Crystal record: Sr3Mn2O5 (Cmmm)

Sr3Mn2O5 was derived from Sr3Fe2O5 (Cmmm) by replacing Fe by Mn.

How was it computed?
The geometry is from r2SCAN (VASP, 520 eV cutoff) under symmetry constraints. Values from PBEsol (VASP) and the machine-learned potential SevenNet-l3i5 follow a separate relaxation.

Computing times, on virtual CPUs of a shared AMD EPYC server
Method | k-points | One run
r2SCAN (VASP) | 10×9×9 | not given
PBEsol (VASP) | 10×9×9 | not given
SevenNet-l3i5 | n/a | under 1 s on 1 CPU
PBEsol+DMFT (w2dynamics) | 10×10×10 | 17 min on 8 CPUs
One run is the wall time to compute the 10-atom cell from scratch, at fixed geometry with those k-points, plus any analysis of its bands, orbitals and charges, which differs between methods. DMFT's k-points and times are for primitive cells, which can have fewer atoms, and one run covers its bands and all the iterations of its loop.

A machine-learned potential finds that this structure, once disturbed, distorts and gains at least 78 meV per atom. r2SCAN often misses the gap of magnetic compounds like this one. The formation energy's elemental references include antiferromagnetic fcc Mn. The density of states is a broadened average over interpolated bands, and can be 20% or more from the value at the Fermi level itself. The spins were started parallel, and another order may lie lower.

Where are the atoms?
The crystal is orthorhombic (Cmmm). Its primitive cell in extended XYZ format, in Å:
10
Lattice="0 0 -3.4252 -3.956 0 0 -1.978 10.373 0" pbc="T T T"
O -1.978 0 -1.713
O -3.956 1.971 -1.713
O -1.978 8.402 -1.713
O -3.956 6.459 -1.713
O -1.978 3.914 -1.713
Mn -3.956 8.397 -1.713
Mn -1.978 1.976 -1.713
Sr 0 0 0
Sr -3.956 3.835 0
Sr -1.978 6.538 0

What is known of its stability?
At 0 K, SevenNet-l3i5 finds it unstable, with imaginary vibration at the zone centre (down to 69i cm⁻¹).

What does the calculation predict?
Formation energy (eV/atom): r2SCAN gives −2.544, PBEsol gives −2.282
Spin moment per atom (μB): r2SCAN gives 0.70, PBEsol gives 0.67
Volume per atom (Å³): r2SCAN gives 14.06, PBEsol gives 13.70, SevenNet-l3i5 gives 14.88
Density of states at E_F (states/eV per atom): r2SCAN gives 0.13, PBEsol gives 0.18

It has no band gap in r2SCAN, and the states at the Fermi level are mainly Mn d. Dynamical mean-field theory (PBEsol+DMFT in w2dynamics; U = 6.8 eV and J = 0.76 eV on Mn d; a static U of 8 eV on O p) describes the paramagnet at 600 K. Such results depend on U and J, and some true Mott insulators stay metals. The paramagnet is a bad metal with frozen moments, and no quasiparticles at the Fermi level. It has unscreened d moments of up to 4.6 μB.